Crystal record: Mg2Zr2Ti (I4/mmm)

The starting structure is a calculated one from the Alexandria database (agm005925150).

PBEsol: plane-wave DFT (VASP), gave the structure
PET-OMat-S: machine-learned potential, relaxed for itself
r2SCAN: meta-GGA DFT (VASP), at the PBEsol geometry

Computing times, on virtual CPUs of a shared AMD EPYC server
Method | k-points | One run
PBEsol (VASP) | 12×12×12 | not given
r2SCAN (VASP) | 12×12×12 | not given
OFR2 (VASP) | 12×12×12 | not given
v2-sregTM (VASP) | 12×12×12 | not given
PET-OMat-S | n/a | under 1 s on 1 CPU
PBEsol+DMFT (w2dynamics) | 12×12×12 | 8.8 min on 8 CPUs
One run is the wall time to compute the 5-atom cell from scratch, at fixed geometry with those k-points, plus any analysis of its bands, orbitals and charges, which differs between methods. DMFT's k-points and times are for primitive cells, which can have fewer atoms, and one run covers its bands and all the iterations of its loop.

The density of states is a broadened average over interpolated bands, and can be 20% or more from the value at the Fermi level itself.

Property | PBEsol | PET-OMat-S | r2SCAN
Formation energy (eV/atom) | −0.021 | −0.019 | n/a
Volume per atom (Å³) | 21.12 | 21.72 | n/a
Bulk modulus (GPa) | n/a | 62 | n/a
Density of states at E_F (states/eV per atom) | 0.67 | n/a | 0.60

It has no band gap in PBEsol. The force field EAM disagrees on the bulk modulus, giving 82 GPa. Dynamical mean-field theory (PBEsol+DMFT in w2dynamics; U = 3.7 eV and J = 0.57 eV on Ti d) describes the paramagnet at 600 K. Such results depend on U and J. The paramagnet is a Fermi liquid. It has a mass enhancement of 1.0 and no large unscreened d moment.

At 0 K, PET-OMat-S finds no imaginary vibration in a supercell of 80 atoms.

The crystal is tetragonal (I4/mmm). Its primitive cell in fractional coordinates:
a, b, c = 3.02, 3.02, 11.772 Å; α, β, γ = 97.37°, 82.63°, 90°
Mg 0.1971 0.8029 0.6059
Mg 0.8029 0.1971 0.3941
Ti 0 0 0
Zr 0.4107 0.5893 0.1785
Zr 0.5893 0.4107 0.8215